Relaxed structures: Ni4Mg3In5

In Ni4Mg3In5, a fraction x of the Mg atoms was replaced by Sn. Every composition used one cell of 12 atoms with 3 of these sites, and the atoms and the lattice relaxed.

Ni4Mg3In5 (P-43m), relaxed in vdW-DF-cx (VASP):
{"group": "P-43m", "cell": {"a": 6.11}, "sites": [["In", "1a", 0, 0, 0], ["In", "1b", 0.5, 0.5, 0.5], ["In", "3d", 0, 0, 0.5], ["Mg", "3c", 0, 0.5, 0.5], ["Ni", "4e", 0.2483, 0.2483, 0.7517]]}

Ni4Mg3In5 (P-43m), relaxed in SOGGA (VASP):
{"group": "P-43m", "cell": {"a": 6.075}, "sites": [["In", "1a", 0, 0, 0], ["In", "1b", 0.5, 0.5, 0.5], ["In", "3d", 0, 0, 0.5], ["Mg", "3c", 0, 0.5, 0.5], ["Ni", "4e", 0.2479, 0.2479, 0.7521]]}

Ni4Mg3In5 (P-43m), relaxed in HSE06 (our DFT code):
{"group": "P-43m", "cell": {"a": 6.132}, "sites": [["In", "1a", 0, 0, 0], ["In", "1b", 0.5, 0.5, 0.5], ["In", "3d", 0, 0, 0.5], ["Mg", "3c", 0, 0.5, 0.5], ["Ni", "4e", 0.2479, 0.2479, 0.7521]]}

Ni4Mg2In5Sn (P-42m), relaxed in PBEsol (our DFT code):
{"group": "P-42m", "cell": {"a": 6.114, "c": 6.106}, "sites": [["In", "1a", 0, 0, 0], ["In", "1b", 0.5, 0.5, 0.5], ["In", "1d", 0.5, 0.5, 0], ["In", "2f", 0, 0.5, 0.5], ["Mg", "2e", 0, 0.5, 0], ["Ni", "4n", 0.2469, 0.2469, 0.2571], ["Sn", "1c", 0, 0, 0.5]]}

Ni4Mg2In5Sn (P-42m), relaxed in vdW-DF-cx (VASP):
{"group": "P-42m", "cell": {"a": 6.13, "c": 6.125}, "sites": [["In", "1a", 0, 0, 0], ["In", "1b", 0.5, 0.5, 0.5], ["In", "1d", 0.5, 0.5, 0], ["In", "2f", 0, 0.5, 0.5], ["Mg", "2e", 0, 0.5, 0], ["Ni", "4n", 0.247, 0.247, 0.2564], ["Sn", "1c", 0, 0, 0.5]]}

Ni4Mg2In5Sn (P-42m), relaxed in SOGGA (VASP):
{"group": "P-42m", "cell": {"a": 6.095, "c": 6.085}, "sites": [["In", "1a", 0, 0, 0], ["In", "1b", 0.5, 0.5, 0.5], ["In", "1d", 0.5, 0.5, 0], ["In", "2f", 0, 0.5, 0.5], ["Mg", "2e", 0, 0.5, 0], ["Ni", "4n", 0.247, 0.247, 0.2573], ["Sn", "1c", 0, 0, 0.5]]}

Ni4Mg2In5Sn (P-42m), relaxed in HISS (our DFT code):
{"group": "P-42m", "cell": {"a": 6.125, "c": 6.104}, "sites": [["In", "1a", 0, 0, 0], ["In", "1b", 0.5, 0.5, 0.5], ["In", "1d", 0.5, 0.5, 0], ["In", "2f", 0, 0.5, 0.5], ["Mg", "2e", 0, 0.5, 0], ["Ni", "4n", 0.246, 0.246, 0.258], ["Sn", "1c", 0, 0, 0.5]]}

Ni4Mg2In5Sn (P-42m), relaxed in HSE06 (our DFT code):
{"group": "P-42m", "cell": {"a": 6.15, "c": 6.136}, "sites": [["In", "1a", 0, 0, 0], ["In", "1b", 0.5, 0.5, 0.5], ["In", "1d", 0.5, 0.5, 0], ["In", "2f", 0, 0.5, 0.5], ["Mg", "2e", 0, 0.5, 0], ["Ni", "4n", 0.2461, 0.2461, 0.2575], ["Sn", "1c", 0, 0, 0.5]]}

Ni4Mg2In5Sn (P-42m), relaxed in LDA (CP2K):
{"group": "P-42m", "cell": {"a": 6.055, "c": 6.045}, "sites": [["In", "1a", 0, 0, 0], ["In", "1b", 0.5, 0.5, 0.5], ["In", "1d", 0.5, 0.5, 0], ["In", "2f", 0, 0.5, 0.5], ["Mg", "2e", 0, 0.5, 0], ["Ni", "4n", 0.2473, 0.2473, 0.2574], ["Sn", "1c", 0, 0, 0.5]]}

Ni4MgIn5Sn2 (P-42m), relaxed in PBEsol (our DFT code):
{"group": "P-42m", "cell": {"a": 6.121, "c": 6.125}, "sites": [["In", "1a", 0, 0, 0], ["In", "1b", 0.5, 0.5, 0.5], ["In", "1d", 0.5, 0.5, 0], ["In", "2f", 0, 0.5, 0.5], ["Mg", "1c", 0, 0, 0.5], ["Ni", "4n", 0.252, 0.252, 0.2417], ["Sn", "2e", 0, 0.5, 0]]}

Ni4MgIn5Sn2 (P-42m), relaxed in SOGGA (VASP):
{"group": "P-42m", "cell": {"a": 6.099, "c": 6.105}, "sites": [["In", "1a", 0, 0, 0], ["In", "1b", 0.5, 0.5, 0.5], ["In", "1d", 0.5, 0.5, 0], ["In", "2f", 0, 0.5, 0.5], ["Mg", "1c", 0, 0, 0.5], ["Ni", "4n", 0.2521, 0.2521, 0.2417], ["Sn", "2e", 0, 0.5, 0]]}

Ni4MgIn5Sn2 (P-42m), relaxed in LDA (CP2K):
{"group": "P-42m", "cell": {"a": 6.06, "c": 6.066}, "sites": [["In", "1a", 0, 0, 0], ["In", "1b", 0.5, 0.5, 0.5], ["In", "1d", 0.5, 0.5, 0], ["In", "2f", 0, 0.5, 0.5], ["Mg", "1c", 0, 0, 0.5], ["Ni", "4n", 0.2523, 0.2523, 0.2421], ["Sn", "2e", 0, 0.5, 0]]}

Ni4In5Sn3 (P-43m), relaxed in PBEsol (our DFT code):
{"group": "P-43m", "cell": {"a": 6.133}, "sites": [["In", "1a", 0, 0, 0], ["In", "1b", 0.5, 0.5, 0.5], ["In", "3d", 0, 0, 0.5], ["Ni", "4e", 0.2528, 0.2528, 0.7472], ["Sn", "3c", 0, 0.5, 0.5]]}

Ni4In5Sn3 (P-43m), relaxed in SOGGA (VASP):
{"group": "P-43m", "cell": {"a": 6.109}, "sites": [["In", "1a", 0, 0, 0], ["In", "1b", 0.5, 0.5, 0.5], ["In", "3d", 0, 0, 0.5], ["Ni", "4e", 0.2527, 0.2527, 0.7473], ["Sn", "3c", 0, 0.5, 0.5]]}

Ni4In5Sn3 (P-43m), relaxed in HISS (our DFT code):
{"group": "P-43m", "cell": {"a": 6.121}, "sites": [["In", "1a", 0, 0, 0], ["In", "1b", 0.5, 0.5, 0.5], ["In", "3d", 0, 0, 0.5], ["Ni", "4e", 0.2531, 0.2531, 0.7469], ["Sn", "3c", 0, 0.5, 0.5]]}

Ni4In5Sn3 (P-43m), relaxed in HSE06 (our DFT code):
{"group": "P-43m", "cell": {"a": 6.158}, "sites": [["In", "1a", 0, 0, 0], ["In", "1b", 0.5, 0.5, 0.5], ["In", "3d", 0, 0, 0.5], ["Ni", "4e", 0.2531, 0.2531, 0.7469], ["Sn", "3c", 0, 0.5, 0.5]]}
